Relaxed structures: Co2MnGa

In Co2MnGa, one Mn atom in 8 was replaced by Si, Ru or Pd. All runs used one cell of 32 atoms, in which the atoms and the lattice relaxed.

Si substituting for Mn in Co2MnGa (Fm-3m), 1 in 8, spin-polarized, relaxed in r2SCAN:
{"group": "Fm-3m", "cell": {"a": 11.355}, "sites": [["Co", "32f", 0.1214, 0.1214, 0.1214], ["Co", "32f", 0.1253, 0.1253, 0.3747], ["Ga", "8c", 0.25, 0.25, 0.25], ["Ga", "24e", 0, 0, 0.2542], ["Mn", "4b", 0, 0, 0.5], ["Mn", "24d", 0, 0.25, 0.25], ["Si", "4a", 0, 0, 0]]}

Si substituting for Mn in Co2MnGa (Fm-3m), 1 in 8, spin-polarized, relaxed in PBEsol:
{"group": "Fm-3m", "cell": {"a": 11.262}, "sites": [["Co", "32f", 0.1221, 0.1221, 0.1221], ["Co", "32f", 0.1255, 0.1255, 0.3745], ["Ga", "8c", 0.25, 0.25, 0.25], ["Ga", "24e", 0, 0, 0.254], ["Mn", "4b", 0, 0, 0.5], ["Mn", "24d", 0, 0.25, 0.25], ["Si", "4a", 0, 0, 0]]}

Ru substituting for Mn in Co2MnGa (Fm-3m), 1 in 8, spin-polarized, relaxed in r2SCAN:
{"group": "Fm-3m", "cell": {"a": 11.398}, "sites": [["Co", "32f", 0.1251, 0.1251, 0.3749], ["Co", "32f", 0.1251, 0.1251, 0.1251], ["Ga", "8c", 0.25, 0.25, 0.25], ["Ga", "24e", 0, 0, 0.252], ["Mn", "4b", 0, 0, 0.5], ["Mn", "24d", 0, 0.25, 0.25], ["Ru", "4a", 0, 0, 0]]}

Ru substituting for Mn in Co2MnGa (Fm-3m), 1 in 8, spin-polarized, relaxed in PBEsol:
{"group": "Fm-3m", "cell": {"a": 11.312}, "sites": [["Co", "32f", 0.1252, 0.1252, 0.3748], ["Co", "32f", 0.1257, 0.1257, 0.1257], ["Ga", "8c", 0.25, 0.25, 0.25], ["Ga", "24e", 0, 0, 0.2516], ["Mn", "4b", 0, 0, 0.5], ["Mn", "24d", 0, 0.25, 0.25], ["Ru", "4a", 0, 0, 0]]}

Pd substituting for Mn in Co2MnGa (Fm-3m), 1 in 8, spin-polarized, relaxed in r2SCAN:
{"group": "Fm-3m", "cell": {"a": 11.405}, "sites": [["Co", "32f", 0.1251, 0.1251, 0.3749], ["Co", "32f", 0.1262, 0.1262, 0.1262], ["Ga", "8c", 0.25, 0.25, 0.25], ["Ga", "24e", 0, 0, 0.2515], ["Mn", "4b", 0, 0, 0.5], ["Mn", "24d", 0, 0.25, 0.25], ["Pd", "4a", 0, 0, 0]]}

Pd substituting for Mn in Co2MnGa (Fm-3m), 1 in 8, spin-polarized, relaxed in PBEsol:
{"group": "Fm-3m", "cell": {"a": 11.312}, "sites": [["Co", "32f", 0.1251, 0.1251, 0.3749], ["Co", "32f", 0.1269, 0.1269, 0.1269], ["Ga", "8c", 0.25, 0.25, 0.25], ["Ga", "24e", 0, 0, 0.2512], ["Mn", "4b", 0, 0, 0.5], ["Mn", "24d", 0, 0.25, 0.25], ["Pd", "4a", 0, 0, 0]]}
